Relaxed structures: BaTe

Biaxial strain was applied to BaTe in the (001) plane. Positive strain is tensile. The atoms and the rest of the lattice relaxed, so that the only stress is the imposed one.

BaTe (Fm-3m), -2% biaxial strain in the (001) plane, relaxed in PBEsol (Quantum ESPRESSO):
{"group": "I4/mmm", "cell": {"a": 4.815, "c": 6.978}, "sites": [["Ba", "2a", 0, 0, 0], ["Te", "2b", 0, 0, 0.5]]}

BaTe (Fm-3m), -2% biaxial strain in the (001) plane, relaxed in r2SCAN (VASP):
{"group": "I4/mmm", "cell": {"a": 4.894, "c": 7.101}, "sites": [["Ba", "2a", 0, 0, 0], ["Te", "2b", 0, 0, 0.5]]}

BaTe (Fm-3m), -1% biaxial strain in the (001) plane, relaxed in PBEsol (Quantum ESPRESSO):
{"group": "I4/mmm", "cell": {"a": 4.864, "c": 6.963}, "sites": [["Ba", "2a", 0, 0, 0], ["Te", "2b", 0, 0, 0.5]]}

BaTe (Fm-3m), -1% biaxial strain in the (001) plane, relaxed in r2SCAN (VASP):
{"group": "I4/mmm", "cell": {"a": 4.944, "c": 7.082}, "sites": [["Ba", "2a", 0, 0, 0], ["Te", "2b", 0, 0, 0.5]]}

BaTe (Fm-3m), +1% biaxial strain in the (001) plane, relaxed in PBEsol (Quantum ESPRESSO):
{"group": "I4/mmm", "cell": {"a": 4.962, "c": 6.933}, "sites": [["Ba", "2a", 0, 0, 0], ["Te", "2b", 0, 0, 0.5]]}

BaTe (Fm-3m), +1% biaxial strain in the (001) plane, relaxed in r2SCAN (VASP):
{"group": "I4/mmm", "cell": {"a": 5.044, "c": 7.044}, "sites": [["Ba", "2a", 0, 0, 0], ["Te", "2b", 0, 0, 0.5]]}

BaTe (Fm-3m), +2% biaxial strain in the (001) plane, relaxed in PBEsol (Quantum ESPRESSO):
{"group": "I4/mmm", "cell": {"a": 5.011, "c": 6.917}, "sites": [["Ba", "2a", 0, 0, 0], ["Te", "2b", 0, 0, 0.5]]}

BaTe (Fm-3m), +2% biaxial strain in the (001) plane, relaxed in r2SCAN (VASP):
{"group": "I4/mmm", "cell": {"a": 5.094, "c": 7.026}, "sites": [["Ba", "2a", 0, 0, 0], ["Te", "2b", 0, 0, 0.5]]}

BaTe (Fm-3m), +2% biaxial strain in the (001) plane, other dimensions held, relaxed in PBEsol (Quantum ESPRESSO):
{"group": "I4/mmm", "cell": {"a": 5.011, "c": 6.948}, "sites": [["Ba", "2a", 0, 0, 0], ["Te", "2b", 0, 0, 0.5]]}

BaTe (Fm-3m), +2% biaxial strain in the (001) plane, other dimensions held, relaxed in r2SCAN (VASP):
{"group": "I4/mmm", "cell": {"a": 5.094, "c": 7.063}, "sites": [["Ba", "2a", 0, 0, 0], ["Te", "2b", 0, 0, 0.5]]}
